Relaxed structures: BiTeCl

Biaxial strain was applied to BiTeCl in the (0001) plane. Positive strain is tensile. Indices refer to the conventional cell of the ordered crystal (P63mc). The atoms and the rest of the lattice relaxed, so that the only stress is the imposed one.

BiTeCl (P63mc), relaxed in r2SCAN+rVV10 (VASP):
{"group": "P6_3mc", "cell": {"a": 4.261, "c": 12.62}, "sites": [["Bi", "2b", "1/3", "2/3", 0.1374], ["Cl", "2a", 0, 0, 0.0049], ["Te", "2b", "1/3", "2/3", 0.7758]]}

BiTeCl (P63mc), relaxed in revPBE+D3(BJ) (CP2K):
{"group": "P6_3mc", "cell": {"a": 4.232, "c": 12.204}, "sites": [["Bi", "2b", "1/3", "2/3", 0.1375], ["Cl", "2a", 0, 0, 0.4982], ["Te", "2b", "1/3", "2/3", 0.7823]]}

BiTeCl (P63mc), -1% biaxial strain in the (0001) plane, relaxed in PBE+D3(BJ) (VASP):
{"group": "P6_3mc", "cell": {"a": 4.202, "c": 12.591}, "sites": [["Bi", "2b", "1/3", "2/3", 0.1376], ["Cl", "2a", 0, 0, 0.0012], ["Te", "2b", "1/3", "2/3", 0.7792]]}

BiTeCl (P63mc), -1% biaxial strain in the (0001) plane, relaxed in LDA (GPAW):
{"group": "P6_3mc", "cell": {"a": 4.152, "c": 12.187}, "sites": [["Bi", "2b", "1/3", "2/3", 0.1373], ["Cl", "2a", 0, 0, 0.4993], ["Te", "2b", "1/3", "2/3", 0.7815]]}

BiTeCl (P63mc), -1% biaxial strain in the (0001) plane, relaxed in revPBE+D3(BJ) (CP2K):
{"group": "P6_3mc", "cell": {"a": 4.19, "c": 12.341}, "sites": [["Bi", "2b", "1/3", "2/3", 0.1378], ["Cl", "2a", 0, 0, 0.4978], ["Te", "2b", "1/3", "2/3", 0.7826]]}

BiTeCl (P63mc), +1% biaxial strain in the (0001) plane, relaxed in PBE+D3(BJ) (VASP):
{"group": "P6_3mc", "cell": {"a": 4.287, "c": 12.31}, "sites": [["Bi", "2b", "1/3", "2/3", 0.1372], ["Cl", "2a", 0, 0, 0.0022], ["Te", "2b", "1/3", "2/3", 0.7787]]}

BiTeCl (P63mc), +1% biaxial strain in the (0001) plane, relaxed in LDA (GPAW):
{"group": "P6_3mc", "cell": {"a": 4.236, "c": 11.875}, "sites": [["Bi", "2b", "1/3", "2/3", 0.1368], ["Cl", "2a", 0, 0, 0.0001], ["Te", "2b", "1/3", "2/3", 0.7813]]}

BiTeCl (P63mc), +1% biaxial strain in the (0001) plane, relaxed in revPBE+D3(BJ) (CP2K):
{"group": "P6_3mc", "cell": {"a": 4.275, "c": 12.062}, "sites": [["Bi", "2b", "1/3", "2/3", 0.1373], ["Cl", "2a", 0, 0, 0.4987], ["Te", "2b", "1/3", "2/3", 0.7821]]}

BiTeCl (P63mc), +2% biaxial strain in the (0001) plane, relaxed in PBE+D3(BJ) (VASP):
{"group": "P6_3mc", "cell": {"a": 4.329, "c": 12.149}, "sites": [["Bi", "2b", "1/3", "2/3", 0.1369], ["Cl", "2a", 0, 0, 0.0026], ["Te", "2b", "1/3", "2/3", 0.7786]]}

BiTeCl (P63mc), +2% biaxial strain in the (0001) plane, relaxed in LDA (GPAW):
{"group": "P6_3mc", "cell": {"a": 4.277, "c": 11.702}, "sites": [["Bi", "2b", "1/3", "2/3", 0.1364], ["Cl", "2a", 0, 0, 0.0004], ["Te", "2b", "1/3", "2/3", 0.7813]]}

BiTeCl (P63mc), +2% biaxial strain in the (0001) plane, relaxed in r2SCAN+rVV10 (VASP):
{"group": "P6_3mc", "cell": {"a": 4.346, "c": 12.317}, "sites": [["Bi", "2b", "1/3", "2/3", 0.1369], ["Cl", "2a", 0, 0, 0.0058], ["Te", "2b", "1/3", "2/3", 0.7754]]}

BiTeCl (P63mc), +2% biaxial strain in the (0001) plane, relaxed in revPBE+D3(BJ) (CP2K):
{"group": "P6_3mc", "cell": {"a": 4.317, "c": 11.91}, "sites": [["Bi", "2b", "1/3", "2/3", 0.1371], ["Cl", "2a", 0, 0, 0.499], ["Te", "2b", "1/3", "2/3", 0.782]]}

BiTeCl (P63mc), +2% biaxial strain in the (0001) plane, other dimensions held, relaxed in PBE+D3(BJ) (VASP):
{"group": "P6_3mc", "cell": {"a": 4.329, "c": 12.457}, "sites": [["Bi", "2b", "1/3", "2/3", 0.1369], ["Cl", "2a", 0, 0, 0.0053], ["Te", "2b", "1/3", "2/3", 0.7759]]}

BiTeCl (P63mc), +2% biaxial strain in the (0001) plane, other dimensions held, relaxed in LDA (GPAW):
{"group": "P6_3mc", "cell": {"a": 4.277, "c": 12.038}, "sites": [["Bi", "2b", "1/3", "2/3", 0.1365], ["Cl", "2a", 0, 0, 0.0035], ["Te", "2b", "1/3", "2/3", 0.7781]]}

BiTeCl (P63mc), +2% biaxial strain in the (0001) plane, other dimensions held, relaxed in revPBE+D3(BJ) (CP2K):
{"group": "P6_3mc", "cell": {"a": 4.317, "c": 12.205}, "sites": [["Bi", "2b", "1/3", "2/3", 0.1372], ["Cl", "2a", 0, 0, 0.0012], ["Te", "2b", "1/3", "2/3", 0.7797]]}
